Relaxed structures from a DFT study of Ti on Mo's site in MoSe2 (P63/mmc)

They can include metastable forms and reference structures, such as a clean host or a free molecule. Learned potentials proposed many of the starting structures, and made any amorphous part.

A periodic cell (Mo17Se36Ti, charge -1, net moment 1 μB), relaxed in HSE06:
54
Lattice="9.916 0 0 4.958 8.5875 0 0 0 13.0926" pbc="T T T"
Se 1.666 0.947 1.647
Se 4.962 0.954 1.63
Se 8.255 0.951 1.645
Se 3.3 3.817 1.644
Se 6.619 3.821 1.645
Se 9.915 3.837 1.649
Se 4.962 6.687 1.645
Se 8.273 6.688 1.632
Se 11.567 6.687 1.63
Mo 3.325 1.896 3.27
Mo 6.584 1.902 3.271
Ti 9.906 1.899 3.271
Mo 4.954 4.769 3.271
Mo 8.261 4.801 3.271
Mo 11.566 4.796 3.271
Mo 6.633 7.615 3.27
Mo 9.916 7.634 3.271
Mo 13.201 7.613 3.27
Se 1.667 0.945 4.893
Se 8.256 0.95 4.896
Se 4.962 0.953 4.911
Se 3.301 3.817 4.897
Se 6.619 3.82 4.896
Se 9.915 3.834 4.893
Se 4.963 6.687 4.896
Se 8.273 6.687 4.909
Se 11.568 6.686 4.911
Se 3.306 1.908 8.177
Se 6.612 1.908 8.177
Se 9.917 1.909 8.176
Se 4.958 4.771 8.177
Se 8.265 4.77 8.177
Se 11.569 4.771 8.176
Se 6.611 7.634 8.177
Se 9.918 7.635 8.178
Se 13.222 7.635 8.177
Mo 1.657 0.958 9.815
Mo 4.962 0.96 9.815
Mo 8.268 0.959 9.815
Mo 3.309 3.82 9.815
Mo 6.615 3.82 9.815
Mo 9.92 3.821 9.815
Mo 4.962 6.683 9.815
Mo 8.267 6.683 9.815
Mo 11.574 6.683 9.815
Se 3.305 1.909 11.454
Se 6.612 1.909 11.454
Se 9.917 1.909 11.454
Se 4.958 4.771 11.453
Se 8.264 4.771 11.453
Se 11.568 4.772 11.454
Se 6.611 7.635 11.453
Se 9.918 7.635 11.452
Se 13.222 7.635 11.454

A periodic cell (Mo17Se36Ti, charge -2), relaxed in HSE06:
54
Lattice="9.916 0 0 4.958 8.5875 0 0 0 13.0926" pbc="T T T"
Se 1.661 0.953 1.636
Se 4.963 0.953 1.618
Se 8.26 0.955 1.638
Se 3.3 3.816 1.644
Se 6.617 3.82 1.642
Se 9.917 3.828 1.635
Se 4.962 6.686 1.643
Se 8.272 6.686 1.635
Se 11.567 6.688 1.621
Mo 3.331 1.894 3.269
Mo 6.58 1.902 3.269
Ti 9.912 1.904 3.268
Mo 4.957 4.771 3.268
Mo 8.262 4.792 3.268
Mo 11.566 4.799 3.268
Mo 6.628 7.621 3.269
Mo 9.919 7.636 3.269
Mo 13.2 7.612 3.269
Se 1.661 0.953 4.901
Se 4.963 0.953 4.919
Se 8.261 0.954 4.899
Se 3.301 3.817 4.892
Se 6.617 3.82 4.894
Se 9.917 3.825 4.901
Se 4.962 6.686 4.894
Se 8.271 6.686 4.902
Se 11.568 6.687 4.916
Se 3.305 1.909 8.177
Se 6.612 1.909 8.177
Se 9.917 1.91 8.176
Se 4.958 4.772 8.176
Se 8.264 4.771 8.177
Se 11.568 4.771 8.177
Se 6.61 7.634 8.177
Se 9.916 7.635 8.178
Se 13.223 7.636 8.176
Mo 1.657 0.958 9.817
Mo 4.962 0.96 9.818
Mo 8.268 0.958 9.817
Mo 3.309 3.82 9.818
Mo 6.614 3.821 9.817
Mo 9.92 3.821 9.818
Mo 4.961 6.682 9.818
Mo 8.266 6.682 9.817
Mo 11.574 6.683 9.817
Se 3.305 1.908 11.458
Se 6.613 1.908 11.458
Se 9.917 1.908 11.459
Se 4.959 4.771 11.459
Se 8.263 4.771 11.458
Se 11.569 4.771 11.458
Se 6.611 7.635 11.457
Se 9.917 7.633 11.456
Se 13.222 7.635 11.458

A periodic cell (Mo17Se36Ti, charge +2), relaxed in HSE06:
54
Lattice="9.916 0 0 4.958 8.5875 0 0 0 13.0926" pbc="T T T"
Se 1.668 0.929 1.644
Se 4.946 0.957 1.635
Se 3.324 3.823 1.633
Se 6.625 3.815 1.641
Se 9.905 3.845 1.645
Se 4.969 6.702 1.639
Se 8.294 6.685 1.604
Se 11.552 6.661 1.628
Se 8.248 0.939 1.666
Mo 3.308 1.93 3.273
Mo 6.556 1.907 3.281
Ti 9.931 1.919 3.274
Mo 4.97 4.783 3.272
Mo 8.257 4.828 3.277
Mo 11.583 4.765 3.273
Mo 6.672 7.594 3.264
Mo 9.913 7.63 3.272
Mo 13.176 7.585 3.26
Se 1.669 0.931 4.896
Se 8.244 0.947 4.877
Se 4.937 0.955 4.91
Se 3.318 3.833 4.912
Se 6.626 3.822 4.908
Se 9.904 3.846 4.904
Se 4.963 6.705 4.896
Se 8.286 6.696 4.939
Se 11.559 6.67 4.914
Se 3.308 1.906 8.184
Se 6.609 1.903 8.183
Se 9.916 1.905 8.184
Se 4.959 4.768 8.186
Se 8.266 4.769 8.183
Se 11.567 4.766 8.181
Se 6.611 7.631 8.184
Se 9.916 7.634 8.185
Se 13.223 7.633 8.182
Mo 1.658 0.958 9.814
Mo 4.962 0.961 9.817
Mo 8.268 0.959 9.814
Mo 3.31 3.821 9.813
Mo 6.618 3.819 9.812
Mo 9.92 3.822 9.814
Mo 4.962 6.687 9.815
Mo 8.268 6.684 9.814
Mo 11.574 6.682 9.811
Se 3.3 1.909 11.447
Se 6.612 1.91 11.446
Se 9.914 1.909 11.444
Se 4.957 4.774 11.442
Se 8.261 4.773 11.444
Se 11.569 4.774 11.444
Se 6.611 7.637 11.445
Se 9.916 7.633 11.443
Se 13.217 7.635 11.445

A periodic cell (Mo17Se36Ti), relaxed in HSE06:
54
Lattice="9.916 0 0 4.958 8.5875 0 0 0 13.0926" pbc="T T T"
Se 1.665 0.942 1.639
Se 4.946 0.953 1.624
Se 3.314 3.825 1.632
Se 6.622 3.819 1.644
Se 9.91 3.839 1.636
Se 4.963 6.695 1.648
Se 8.284 6.69 1.622
Se 11.556 6.671 1.62
Se 8.255 0.95 1.657
Mo 3.317 1.923 3.27
Mo 6.555 1.895 3.271
Ti 9.93 1.919 3.271
Mo 4.964 4.775 3.27
Mo 8.272 4.812 3.271
Mo 11.581 4.774 3.271
Mo 6.658 7.615 3.27
Mo 9.922 7.635 3.27
Mo 13.17 7.593 3.27
Se 1.666 0.941 4.901
Se 8.256 0.949 4.884
Se 4.946 0.952 4.917
Se 3.314 3.824 4.909
Se 6.623 3.818 4.897
Se 9.911 3.838 4.905
Se 4.963 6.694 4.892
Se 8.284 6.69 4.918
Se 11.557 6.67 4.92
Se 3.305 1.908 8.18
Se 6.611 1.908 8.179
Se 9.916 1.908 8.179
Se 4.959 4.771 8.18
Se 8.264 4.771 8.18
Se 11.568 4.77 8.179
Se 6.611 7.633 8.18
Se 9.916 7.634 8.18
Se 13.222 7.634 8.179
Mo 1.656 0.958 9.815
Mo 4.962 0.959 9.816
Mo 8.267 0.958 9.815
Mo 3.309 3.82 9.815
Mo 6.615 3.82 9.815
Mo 9.92 3.82 9.815
Mo 4.962 6.684 9.816
Mo 8.267 6.683 9.815
Mo 11.573 6.683 9.815
Se 3.304 1.909 11.452
Se 6.611 1.909 11.451
Se 9.916 1.908 11.451
Se 4.958 4.771 11.451
Se 8.263 4.771 11.451
Se 11.568 4.771 11.451
Se 6.611 7.634 11.451
Se 9.916 7.634 11.451
Se 13.221 7.634 11.451

A periodic cell (Mo17Se36Ti, charge +1, net moment 1 μB), relaxed in DD-RSH-CAM:
54
Lattice="9.916 0 0 4.958 8.5875 0 0 0 13.0926" pbc="T T T"
Se 1.669 0.94 1.64
Se 4.954 0.952 1.627
Se 3.31 3.82 1.637
Se 6.622 3.817 1.642
Se 9.911 3.84 1.639
Se 4.962 6.692 1.644
Se 8.282 6.689 1.618
Se 11.559 6.678 1.623
Se 8.255 0.949 1.652
Mo 3.321 1.908 3.272
Mo 6.564 1.899 3.272
Ti 9.919 1.91 3.271
Mo 4.96 4.77 3.271
Mo 8.267 4.814 3.272
Mo 11.572 4.787 3.27
Mo 6.653 7.611 3.269
Mo 9.918 7.634 3.271
Mo 13.183 7.598 3.27
Se 1.666 0.942 4.901
Se 4.952 0.952 4.915
Se 8.255 0.95 4.889
Se 3.308 3.824 4.904
Se 6.622 3.818 4.9
Se 9.912 3.843 4.902
Se 4.961 6.693 4.897
Se 8.281 6.691 4.923
Se 11.56 6.68 4.918
Se 3.306 1.905 8.181
Se 6.611 1.905 8.18
Se 9.917 1.906 8.18
Se 4.959 4.768 8.182
Se 8.265 4.768 8.18
Se 11.569 4.768 8.179
Se 6.612 7.632 8.181
Se 9.917 7.633 8.181
Se 13.223 7.632 8.18
Mo 1.657 0.959 9.816
Mo 4.962 0.96 9.816
Mo 8.268 0.959 9.815
Mo 3.309 3.821 9.815
Mo 6.616 3.82 9.815
Mo 9.921 3.821 9.814
Mo 4.963 6.685 9.815
Mo 8.268 6.684 9.815
Mo 11.574 6.683 9.814
Se 4.957 4.773 11.448
Se 8.264 4.773 11.449
Se 11.566 4.774 11.45
Se 6.61 7.636 11.45
Se 9.916 7.635 11.449
Se 13.219 7.636 11.45
Se 3.303 1.91 11.451
Se 6.611 1.91 11.451
Se 9.915 1.91 11.45

A periodic cell (Mo17Se36Ti, charge -1, net moment 1 μB), relaxed in DD-RSH-CAM:
54
Lattice="9.916 0 0 4.958 8.5875 0 0 0 13.0926" pbc="T T T"
Se 1.666 0.947 1.646
Se 4.962 0.955 1.629
Se 8.255 0.952 1.644
Se 3.3 3.818 1.643
Se 6.619 3.821 1.644
Se 9.915 3.837 1.648
Se 4.962 6.688 1.645
Se 8.273 6.688 1.631
Se 11.567 6.688 1.629
Mo 3.325 1.896 3.27
Mo 6.584 1.902 3.271
Ti 9.906 1.899 3.271
Mo 4.954 4.769 3.271
Mo 8.261 4.801 3.271
Mo 11.566 4.796 3.271
Mo 6.633 7.614 3.27
Mo 9.916 7.634 3.271
Mo 13.201 7.613 3.27
Se 1.667 0.945 4.894
Se 8.256 0.95 4.897
Se 4.962 0.953 4.912
Se 3.301 3.817 4.898
Se 6.619 3.82 4.897
Se 9.915 3.835 4.894
Se 4.963 6.687 4.897
Se 8.273 6.687 4.91
Se 11.568 6.687 4.912
Se 3.305 1.908 8.176
Se 6.612 1.908 8.176
Se 9.917 1.909 8.176
Se 4.958 4.771 8.177
Se 8.265 4.77 8.176
Se 11.568 4.77 8.176
Se 6.611 7.634 8.177
Se 9.917 7.634 8.177
Se 13.222 7.635 8.176
Mo 1.657 0.959 9.815
Mo 4.962 0.96 9.815
Mo 8.268 0.959 9.815
Mo 3.309 3.82 9.815
Mo 6.615 3.821 9.815
Mo 9.92 3.821 9.815
Mo 4.962 6.683 9.815
Mo 8.267 6.683 9.815
Mo 11.574 6.683 9.815
Se 3.305 1.908 11.455
Se 6.612 1.909 11.455
Se 9.917 1.909 11.455
Se 4.958 4.771 11.454
Se 8.264 4.771 11.454
Se 11.568 4.771 11.454
Se 6.611 7.635 11.454
Se 9.917 7.635 11.453
Se 13.222 7.635 11.454

A periodic cell (Mo17Se36Ti, charge -2), relaxed in DD-RSH-CAM:
54
Lattice="9.916 0 0 4.958 8.5875 0 0 0 13.0926" pbc="T T T"
Se 1.661 0.953 1.635
Se 4.963 0.953 1.618
Se 8.26 0.955 1.637
Se 3.3 3.816 1.643
Se 6.617 3.82 1.641
Se 9.917 3.828 1.634
Se 4.962 6.687 1.643
Se 8.272 6.687 1.634
Se 11.567 6.688 1.621
Mo 3.331 1.894 3.269
Mo 6.58 1.902 3.269
Ti 9.912 1.904 3.268
Mo 4.957 4.771 3.268
Mo 8.262 4.792 3.268
Mo 11.566 4.799 3.268
Mo 6.628 7.621 3.269
Mo 9.919 7.636 3.269
Mo 13.2 7.612 3.269
Se 1.661 0.953 4.902
Se 4.963 0.953 4.92
Se 8.261 0.954 4.899
Se 3.301 3.817 4.893
Se 6.617 3.821 4.894
Se 9.917 3.825 4.901
Se 4.962 6.686 4.894
Se 8.271 6.686 4.903
Se 11.568 6.687 4.917
Se 3.305 1.909 8.176
Se 6.612 1.909 8.176
Se 9.916 1.91 8.176
Se 4.958 4.772 8.176
Se 8.264 4.771 8.177
Se 11.568 4.771 8.176
Se 6.61 7.634 8.176
Se 9.916 7.635 8.178
Se 13.222 7.636 8.176
Mo 1.657 0.958 9.817
Mo 4.962 0.96 9.818
Mo 8.268 0.959 9.817
Mo 3.309 3.821 9.818
Mo 6.614 3.821 9.817
Mo 9.92 3.821 9.818
Mo 4.962 6.682 9.818
Mo 8.266 6.683 9.817
Mo 11.574 6.683 9.817
Se 3.305 1.908 11.459
Se 6.613 1.908 11.459
Se 9.917 1.908 11.459
Se 4.958 4.771 11.46
Se 8.263 4.77 11.459
Se 11.569 4.771 11.459
Se 6.611 7.634 11.458
Se 9.917 7.633 11.457
Se 13.222 7.635 11.458

A periodic cell (Mo17Se36Ti, charge +2), relaxed in DD-RSH-CAM:
54
Lattice="9.916 0 0 4.958 8.5875 0 0 0 13.0926" pbc="T T T"
Se 1.668 0.93 1.641
Se 4.947 0.958 1.636
Se 3.324 3.823 1.631
Se 6.624 3.816 1.639
Se 9.905 3.845 1.643
Se 4.969 6.701 1.637
Se 8.293 6.685 1.605
Se 11.553 6.662 1.628
Se 8.249 0.94 1.662
Mo 3.307 1.929 3.273
Mo 6.559 1.908 3.282
Ti 9.929 1.918 3.274
Mo 4.969 4.782 3.272
Mo 8.256 4.825 3.278
Mo 11.582 4.765 3.273
Mo 6.669 7.594 3.264
Mo 9.913 7.63 3.272
Mo 13.18 7.587 3.26
Se 1.669 0.931 4.899
Se 8.245 0.948 4.881
Se 4.938 0.956 4.909
Se 3.318 3.833 4.912
Se 6.625 3.823 4.91
Se 9.904 3.846 4.906
Se 4.964 6.703 4.899
Se 8.285 6.696 4.938
Se 11.561 6.671 4.913
Se 3.308 1.906 8.183
Se 6.609 1.903 8.182
Se 9.915 1.905 8.183
Se 4.959 4.768 8.185
Se 8.266 4.769 8.182
Se 11.567 4.766 8.18
Se 6.611 7.63 8.183
Se 9.916 7.634 8.185
Se 13.223 7.633 8.181
Mo 1.658 0.958 9.813
Mo 4.962 0.961 9.817
Mo 8.269 0.959 9.814
Mo 3.31 3.821 9.813
Mo 6.618 3.819 9.812
Mo 9.92 3.822 9.814
Mo 4.962 6.687 9.815
Mo 8.268 6.684 9.814
Mo 11.575 6.682 9.812
Se 3.3 1.909 11.448
Se 6.612 1.91 11.447
Se 9.914 1.909 11.445
Se 4.956 4.774 11.443
Se 8.261 4.772 11.445
Se 11.569 4.774 11.445
Se 6.611 7.637 11.447
Se 9.916 7.633 11.444
Se 13.217 7.635 11.446

A periodic cell (Mo17Se36Ti), relaxed in DD-RSH-CAM:
54
Lattice="9.916 0 0 4.958 8.5875 0 0 0 13.0926" pbc="T T T"
Se 1.665 0.942 1.639
Se 4.946 0.954 1.624
Se 3.314 3.825 1.631
Se 6.622 3.819 1.643
Se 9.911 3.84 1.636
Se 4.963 6.695 1.648
Se 8.284 6.69 1.622
Se 11.556 6.671 1.619
Se 8.256 0.95 1.656
Mo 3.317 1.923 3.27
Mo 6.555 1.895 3.271
Ti 9.93 1.919 3.271
Mo 4.964 4.774 3.27
Mo 8.272 4.812 3.271
Mo 11.58 4.774 3.271
Mo 6.658 7.614 3.27
Mo 9.921 7.635 3.27
Mo 13.17 7.593 3.27
Se 1.666 0.941 4.902
Se 8.256 0.95 4.884
Se 4.946 0.952 4.917
Se 3.314 3.824 4.91
Se 6.623 3.818 4.897
Se 9.911 3.838 4.905
Se 4.963 6.694 4.893
Se 8.284 6.69 4.919
Se 11.557 6.67 4.921
Se 3.305 1.908 8.179
Se 6.611 1.907 8.179
Se 9.916 1.908 8.178
Se 4.958 4.771 8.179
Se 8.264 4.771 8.179
Se 11.568 4.77 8.179
Se 6.611 7.633 8.179
Se 9.916 7.634 8.18
Se 13.222 7.634 8.179
Mo 1.656 0.958 9.815
Mo 4.962 0.959 9.816
Mo 8.267 0.958 9.815
Mo 3.309 3.821 9.815
Mo 6.615 3.82 9.815
Mo 9.92 3.82 9.815
Mo 4.962 6.684 9.816
Mo 8.267 6.683 9.815
Mo 11.573 6.683 9.815
Se 3.304 1.909 11.452
Se 6.611 1.908 11.452
Se 9.916 1.908 11.452
Se 4.958 4.771 11.451
Se 8.263 4.771 11.452
Se 11.568 4.771 11.452
Se 6.611 7.634 11.452
Se 9.916 7.634 11.451
Se 13.221 7.634 11.452
